Relaxed structures: Zr2ScFe2Cu

Biaxial strain was applied to Zr2ScFe2Cu in the (110) plane. Positive strain is tensile. Indices refer to the conventional cell of the ordered crystal (I4mm). On the tetragonal axes of the simpler crystal in which Zr and Sc aren't told apart, (110) is of the type {100}. The atoms and the rest of the lattice relaxed, so that the only stress is the imposed one.

Zr2ScFe2Cu (I4mm), +1.2% biaxial strain in the (110) plane, relaxed in r2SCAN (VASP):
{"group": "Fmm2", "cell": {"a": 6.226, "b": 6.35, "c": 19.822}, "sites": [["Cu", "8b", 0.25, 0.25, 0.2491], ["Fe", "8b", 0.25, 0.25, 0.0817], ["Fe", "8b", 0.25, 0.25, 0.417], ["Sc", "4a", 0, 0, 0.1617], ["Sc", "4a", 0, 0, 0.5003], ["Zr", "4a", 0, 0, 0.0029], ["Zr", "4a", 0, 0, 0.3407], ["Zr", "4a", 0, 0, 0.6579], ["Zr", "4a", 0, 0, 0.8407]]}

Zr2ScFe2Cu (I4mm), +1.2% biaxial strain in the (110) plane, relaxed in PBEsol (GPAW):
{"group": "Fmm2", "cell": {"a": 6.157, "b": 6.286, "c": 19.663}, "sites": [["Cu", "8b", 0.25, 0.25, 0.2489], ["Fe", "8b", 0.25, 0.25, 0.0819], ["Fe", "8b", 0.25, 0.25, 0.4174], ["Sc", "4a", 0, 0, 0.1618], ["Sc", "4a", 0, 0, 0.5002], ["Zr", "4a", 0, 0, 0.0027], ["Zr", "4a", 0, 0, 0.3406], ["Zr", "4a", 0, 0, 0.658], ["Zr", "4a", 0, 0, 0.8405]]}

Zr2ScFe2Cu (I4mm), +2.4% biaxial strain in the (110) plane, relaxed in r2SCAN (VASP):
{"group": "Fmm2", "cell": {"a": 6.18, "b": 6.426, "c": 20.057}, "sites": [["Cu", "8b", 0.25, 0.25, 0.2493], ["Fe", "8b", 0.25, 0.25, 0.0814], ["Fe", "8b", 0.25, 0.25, 0.4171], ["Sc", "4a", 0, 0, 0.1612], ["Sc", "4a", 0, 0, 0.5002], ["Zr", "4a", 0, 0, 0.003], ["Zr", "4a", 0, 0, 0.3414], ["Zr", "4a", 0, 0, 0.6571], ["Zr", "4a", 0, 0, 0.8413]]}

Zr2ScFe2Cu (I4mm), +2.4% biaxial strain in the (110) plane, relaxed in PBEsol (GPAW):
{"group": "Fmm2", "cell": {"a": 6.106, "b": 6.361, "c": 19.896}, "sites": [["Cu", "8b", 0.25, 0.25, 0.249], ["Fe", "8b", 0.25, 0.25, 0.0817], ["Fe", "8b", 0.25, 0.25, 0.4175], ["Sc", "4a", 0, 0, 0.1612], ["Sc", "4a", 0, 0, 0.5001], ["Zr", "4a", 0, 0, 0.0027], ["Zr", "4a", 0, 0, 0.3413], ["Zr", "4a", 0, 0, 0.6572], ["Zr", "4a", 0, 0, 0.8412]]}

Zr2ScFe2Cu (I4mm), +3.6% biaxial strain in the (110) plane, relaxed in r2SCAN (VASP):
{"group": "Fmm2", "cell": {"a": 6.14, "b": 6.501, "c": 20.292}, "sites": [["Cu", "8b", 0.25, 0.25, 0.2492], ["Fe", "8b", 0.25, 0.25, 0.0813], ["Fe", "8b", 0.25, 0.25, 0.4174], ["Sc", "4a", 0, 0, 0.1606], ["Sc", "4a", 0, 0, 0.5002], ["Zr", "4a", 0, 0, 0.0031], ["Zr", "4a", 0, 0, 0.3421], ["Zr", "4a", 0, 0, 0.6563], ["Zr", "4a", 0, 0, 0.8421]]}

Zr2ScFe2Cu (I4mm), +3.6% biaxial strain in the (110) plane, relaxed in PBEsol (GPAW):
{"group": "Fmm2", "cell": {"a": 6.059, "b": 6.435, "c": 20.129}, "sites": [["Cu", "8b", 0.25, 0.25, 0.2491], ["Fe", "8b", 0.25, 0.25, 0.0814], ["Fe", "8b", 0.25, 0.25, 0.4178], ["Sc", "4a", 0, 0, 0.1606], ["Sc", "4a", 0, 0, 0.5], ["Zr", "4a", 0, 0, 0.0027], ["Zr", "4a", 0, 0, 0.342], ["Zr", "4a", 0, 0, 0.6563], ["Zr", "4a", 0, 0, 0.8419]]}

Zr2ScFe2Cu (I4mm), +3.6% biaxial strain in the (110) plane, other dimensions held, relaxed in r2SCAN (VASP):
{"group": "Fmm2", "cell": {"a": 6.275, "b": 6.501, "c": 20.292}, "sites": [["Cu", "8b", 0.25, 0.25, 0.2498], ["Fe", "8b", 0.25, 0.25, 0.0812], ["Fe", "8b", 0.25, 0.25, 0.4167], ["Sc", "4a", 0, 0, 0.1608], ["Sc", "4a", 0, 0, 0.5002], ["Zr", "4a", 0, 0, 0.0031], ["Zr", "4a", 0, 0, 0.3421], ["Zr", "4a", 0, 0, 0.6564], ["Zr", "4a", 0, 0, 0.842]]}

Zr2ScFe2Cu (I4mm), +3.6% biaxial strain in the (110) plane, other dimensions held, relaxed in PBEsol (GPAW):
{"group": "Fmm2", "cell": {"a": 6.212, "b": 6.435, "c": 20.129}, "sites": [["Cu", "8b", 0.25, 0.25, 0.2498], ["Fe", "8b", 0.25, 0.25, 0.0814], ["Fe", "8b", 0.25, 0.25, 0.4169], ["Sc", "4a", 0, 0, 0.1608], ["Sc", "4a", 0, 0, 0.5], ["Zr", "4a", 0, 0, 0.0028], ["Zr", "4a", 0, 0, 0.3419], ["Zr", "4a", 0, 0, 0.6565], ["Zr", "4a", 0, 0, 0.8419]]}
